Relaxed structures: LuBO3

Biaxial strain was applied to LuBO3 in the (0001) plane. Positive strain is tensile. The atoms and the rest of the lattice relaxed, so that the only stress is the imposed one.

LuBO3 (R-3c), relaxed in PBE+D3(BJ) (CP2K):
{"group": "R-3c", "cell": {"a": 4.939, "c": 16.203}, "sites": [["B", "6a", 0, 0, 0.25], ["Lu", "6b", 0, 0, 0], ["O", "18e", 0, 0.2813, 0.75]]}

LuBO3 (R-3c), -2% biaxial strain in the (0001) plane, relaxed in r2SCAN (VASP):
{"group": "R-3c", "cell": {"a": 4.829, "c": 16.593}, "sites": [["B", "6a", 0, 0, 0.25], ["Lu", "6b", 0, 0, 0], ["O", "18e", 0, 0.2845, 0.25]]}

LuBO3 (R-3c), -2% biaxial strain in the (0001) plane, relaxed in PBEsol (VASP):
{"group": "R-3c", "cell": {"a": 4.822, "c": 16.503}, "sites": [["B", "6a", 0, 0, 0.25], ["Lu", "6b", 0, 0, 0], ["O", "18e", 0, 0.2857, 0.75]]}

LuBO3 (R-3c), -2% biaxial strain in the (0001) plane, relaxed in PBE+D3(BJ) (CP2K):
{"group": "R-3c", "cell": {"a": 4.84, "c": 16.611}, "sites": [["B", "6a", 0, 0, 0.25], ["Lu", "6b", 0, 0, 0], ["O", "18e", 0, 0.2856, 0.75]]}

LuBO3 (R-3c), -1% biaxial strain in the (0001) plane, relaxed in r2SCAN (VASP):
{"group": "R-3c", "cell": {"a": 4.878, "c": 16.378}, "sites": [["B", "6a", 0, 0, 0.25], ["Lu", "6b", 0, 0, 0], ["O", "18e", 0, 0.2823, 0.25]]}

LuBO3 (R-3c), -1% biaxial strain in the (0001) plane, relaxed in PBEsol (VASP):
{"group": "R-3c", "cell": {"a": 4.871, "c": 16.29}, "sites": [["B", "6a", 0, 0, 0.25], ["Lu", "6b", 0, 0, 0], ["O", "18e", 0, 0.2835, 0.25]]}

LuBO3 (R-3c), -1% biaxial strain in the (0001) plane, relaxed in PBE+D3(BJ) (CP2K):
{"group": "R-3c", "cell": {"a": 4.889, "c": 16.404}, "sites": [["B", "6a", 0, 0, 0.25], ["Lu", "6b", 0, 0, 0], ["O", "18e", 0, 0.2834, 0.75]]}

LuBO3 (R-3c), +1% biaxial strain in the (0001) plane, relaxed in r2SCAN (VASP):
{"group": "R-3c", "cell": {"a": 4.977, "c": 15.98}, "sites": [["B", "6a", 0, 0, 0.25], ["Lu", "6b", 0, 0, 0], ["O", "18e", 0, 0.278, 0.75]]}

LuBO3 (R-3c), +1% biaxial strain in the (0001) plane, relaxed in PBEsol (VASP):
{"group": "R-3c", "cell": {"a": 4.97, "c": 15.873}, "sites": [["B", "6a", 0, 0, 0.25], ["Lu", "6b", 0, 0, 0], ["O", "18e", 0, 0.2792, 0.75]]}

LuBO3 (R-3c), +1% biaxial strain in the (0001) plane, relaxed in PBE+D3(BJ) (CP2K):
{"group": "R-3c", "cell": {"a": 4.988, "c": 16.005}, "sites": [["B", "6a", 0, 0, 0.25], ["Lu", "6b", 0, 0, 0], ["O", "18e", 0, 0.2792, 0.25]]}

LuBO3 (R-3c), +2% biaxial strain in the (0001) plane, relaxed in r2SCAN (VASP):
{"group": "R-3c", "cell": {"a": 5.026, "c": 15.776}, "sites": [["B", "6a", 0, 0, 0.25], ["Lu", "6b", 0, 0, 0], ["O", "18e", 0, 0.2759, 0.25]]}

LuBO3 (R-3c), +2% biaxial strain in the (0001) plane, relaxed in PBEsol (VASP):
{"group": "R-3c", "cell": {"a": 5.019, "c": 15.671}, "sites": [["B", "6a", 0, 0, 0.25], ["Lu", "6b", 0, 0, 0], ["O", "18e", 0, 0.2771, 0.25]]}

LuBO3 (R-3c), +2% biaxial strain in the (0001) plane, relaxed in PBE+D3(BJ) (CP2K):
{"group": "R-3c", "cell": {"a": 5.037, "c": 15.81}, "sites": [["B", "6a", 0, 0, 0.25], ["Lu", "6b", 0, 0, 0], ["O", "18e", 0, 0.2771, 0.75]]}

LuBO3 (R-3c), +2% biaxial strain in the (0001) plane, other dimensions held, relaxed in r2SCAN (VASP):
{"group": "R-3c", "cell": {"a": 5.026, "c": 16.178}, "sites": [["B", "6a", 0, 0, 0.25], ["Lu", "6b", 0, 0, 0], ["O", "18e", 0, 0.2765, 0.25]]}

LuBO3 (R-3c), +2% biaxial strain in the (0001) plane, other dimensions held, relaxed in PBEsol (VASP):
{"group": "R-3c", "cell": {"a": 5.019, "c": 16.08}, "sites": [["B", "6a", 0, 0, 0.25], ["Lu", "6b", 0, 0, 0], ["O", "18e", 0, 0.2777, 0.25]]}

LuBO3 (R-3c), +2% biaxial strain in the (0001) plane, other dimensions held, relaxed in PBE+D3(BJ) (CP2K):
{"group": "R-3c", "cell": {"a": 5.037, "c": 16.203}, "sites": [["B", "6a", 0, 0, 0.25], ["Lu", "6b", 0, 0, 0], ["O", "18e", 0, 0.2777, 0.75]]}
